Relaxed structures: Ta2W2Se7Te

In Ta2W2Se7Te, one Se atom in 21 (site 5 of 7) was replaced by S, Br or I. All runs used one cell of 36 atoms, in which the atoms and the lattice relaxed.

Ta2W2Se7Te (P3m1), relaxed in PBE+D3(BJ) (VASP):
{"group": "P3m1", "cell": {"a": 3.379, "c": 25.6}, "sites": [["Se", "1a", 0, 0, 0.057], ["Se", "1a", 0, 0, 0.1897], ["Se", "1a", 0, 0, 0.6955], ["Se", "1b", "1/3", "2/3", 0.3061], ["Se", "1b", "1/3", "2/3", 0.4387], ["Se", "1b", "1/3", "2/3", 0.8114], ["Se", "1b", "1/3", "2/3", 0.9403], ["Ta", "1a", 0, 0, 0.3723], ["Ta", "1b", "1/3", "2/3", 0.1234], ["Te", "1a", 0, 0, 0.5579], ["W", "1a", 0, 0, 0.8757], ["W", "1b", "1/3", "2/3", 0.6319]]}

S substituting for Se (site 5 of 7) in Ta2W2Se7Te (P3m1), 1 in 21, relaxed in PBE+D3(BJ) (VASP):
{"group": "P31m", "cell": {"a": 5.842, "c": 25.59}, "sites": [["S", "1a", 0, 0, 0.9354], ["Se", "1a", 0, 0, 0.3058], ["Se", "1a", 0, 0, 0.4386], ["Se", "1a", 0, 0, 0.811], ["Se", "2b", "1/3", "2/3", 0.3058], ["Se", "2b", "1/3", "2/3", 0.4386], ["Se", "2b", "1/3", "2/3", 0.813], ["Se", "2b", "1/3", "2/3", 0.9414], ["Se", "3c", 0, 0.3328, 0.0565], ["Se", "3c", 0, 0.3335, 0.1894], ["Se", "3c", 0, 0.3335, 0.6958], ["Ta", "1a", 0, 0, 0.1231], ["Ta", "2b", "1/3", "2/3", 0.123], ["Ta", "3c", 0, 0.3333, 0.3721], ["Te", "3c", 0, 0.3333, 0.558], ["W", "1a", 0, 0, 0.6321], ["W", "2b", "1/3", "2/3", 0.6321], ["W", "3c", 0, 0.3276, 0.877]]}

Br substituting for Se (site 5 of 7) in Ta2W2Se7Te (P3m1), 1 in 21, relaxed in PBE+D3(BJ) (VASP):
{"group": "P31m", "cell": {"a": 5.856, "c": 25.423}, "sites": [["Br", "1a", 0, 0, 0.9439], ["Se", "1a", 0, 0, 0.3049], ["Se", "1a", 0, 0, 0.4383], ["Se", "1a", 0, 0, 0.8143], ["Se", "2b", "1/3", "2/3", 0.3049], ["Se", "2b", "1/3", "2/3", 0.4383], ["Se", "2b", "1/3", "2/3", 0.8112], ["Se", "2b", "1/3", "2/3", 0.9431], ["Se", "3c", 0, 0.333, 0.696], ["Se", "3c", 0, 0.3332, 0.189], ["Se", "3c", 0, 0.3336, 0.0557], ["Ta", "1a", 0, 0, 0.1226], ["Ta", "2b", "1/3", "2/3", 0.1227], ["Ta", "3c", 0, 0.3333, 0.3716], ["Te", "3c", 0, 0.3335, 0.5573], ["W", "1a", 0, 0, 0.6318], ["W", "2b", "1/3", "2/3", 0.6319], ["W", "3c", 0, 0.3435, 0.8771]]}

I substituting for Se (site 5 of 7) in Ta2W2Se7Te (P3m1), 1 in 21, relaxed in PBE+D3(BJ) (VASP):
{"group": "P31m", "cell": {"a": 5.868, "c": 25.535}, "sites": [["I", "1a", 0, 0, 0.9493], ["Se", "1a", 0, 0, 0.3056], ["Se", "1a", 0, 0, 0.4382], ["Se", "1a", 0, 0, 0.8135], ["Se", "2b", "1/3", "2/3", 0.3056], ["Se", "2b", "1/3", "2/3", 0.4382], ["Se", "2b", "1/3", "2/3", 0.8096], ["Se", "2b", "1/3", "2/3", 0.941], ["Se", "3c", 0, 0.3327, 0.1898], ["Se", "3c", 0, 0.333, 0.6949], ["Se", "3c", 0, 0.3352, 0.0574], ["Ta", "1a", 0, 0, 0.1236], ["Ta", "2b", "1/3", "2/3", 0.1241], ["Ta", "3c", 0, 0.3334, 0.3719], ["Te", "3c", 0, 0.3333, 0.5571], ["W", "1a", 0, 0, 0.6311], ["W", "2b", "1/3", "2/3", 0.6311], ["W", "3c", 0, 0.3453, 0.8754]]}
